Relaxed structures: Sn2S3Te

In Sn2S3Te, every Sn atom was replaced by Ge, Mo or Hf. Each began in the structure of Sn2S3Te, and the atoms and the lattice relaxed within its symmetry.

Mo2S3Te (Ima2), held on the lattice of Sn2S3Te, spin-polarized, relaxed in PBE (GPAW):
{"group": "Ima2", "cell": {"a": 7.881, "b": 10.774, "c": 7.554}, "sites": [["Mo", "4a", 0, 0, 0.6974], ["Mo", "4b", 0.25, 0.2003, 0.5374], ["S", "4b", 0.25, 0.5217, 0.0151], ["S", "8c", 0.0473, 0.2216, 0.7567], ["Te", "4b", 0.25, 0.0163, 0.9869]]}
